Relaxed structures: Si6C5Ge

Hydrostatic pressure was applied to Si6C5Ge. The atoms and the lattice relaxed at each pressure.

Si6C5Ge (Cm), at 4 GPa, relaxed in PBE (GPAW):
{"group": "Cm", "cell": {"a": 16.881, "b": 3.137, "c": 5.626, "beta": 109.15}, "sites": [["C", "2a", 0.1667, 0.5, 0.3318], ["C", "2a", 0.338, 0, 0.6646], ["C", "2a", 0.3388, 0.5, 0.1789], ["C", "2a", 0.4935, 0, 0.4896], ["C", "2a", 0.4961, 0.5, 0.0041], ["Ge", "2a", 0.1711, 0, 0.8474], ["Si", "2a", 0.1092, 0.5, 0.5614], ["Si", "2a", 0.117, 0, 0.1564], ["Si", "2a", 0.2926, 0.5, 0.459], ["Si", "2a", 0.3117, 0, 0.9744], ["Si", "2a", 0.4558, 0.5, 0.2927], ["Si", "2a", 0.4594, 0, 0.7896]]}

Si6C5Ge (Cm), at 8 GPa, relaxed in PBE (GPAW):
{"group": "Cm", "cell": {"a": 16.776, "b": 3.111, "c": 5.589, "beta": 109.15}, "sites": [["C", "2a", 0.1671, 0.5, 0.332], ["C", "2a", 0.338, 0, 0.6641], ["C", "2a", 0.3386, 0.5, 0.179], ["C", "2a", 0.4934, 0, 0.4901], ["C", "2a", 0.496, 0.5, 0.0042], ["Ge", "2a", 0.1713, 0, 0.8483], ["Si", "2a", 0.1091, 0.5, 0.5605], ["Si", "2a", 0.1168, 0, 0.1567], ["Si", "2a", 0.2925, 0.5, 0.4586], ["Si", "2a", 0.312, 0, 0.9742], ["Si", "2a", 0.4558, 0.5, 0.2927], ["Si", "2a", 0.4594, 0, 0.7895]]}

Si6C5Ge (Cm), at 12 GPa, relaxed in PBE (GPAW):
{"group": "Cm", "cell": {"a": 16.679, "b": 3.088, "c": 5.556, "beta": 109.15}, "sites": [["C", "2a", 0.0041, 0, 0.9957], ["C", "2a", 0.0067, 0.5, 0.5095], ["C", "2a", 0.1615, 0, 0.8208], ["C", "2a", 0.162, 0.5, 0.3362], ["C", "2a", 0.3325, 0, 0.6679], ["Ge", "2a", 0.3284, 0.5, 0.1511], ["Si", "2a", 0.0406, 0.5, 0.2105], ["Si", "2a", 0.0443, 0, 0.7072], ["Si", "2a", 0.1878, 0.5, 0.0261], ["Si", "2a", 0.2076, 0, 0.5418], ["Si", "2a", 0.3834, 0.5, 0.843], ["Si", "2a", 0.3911, 0, 0.4403]]}
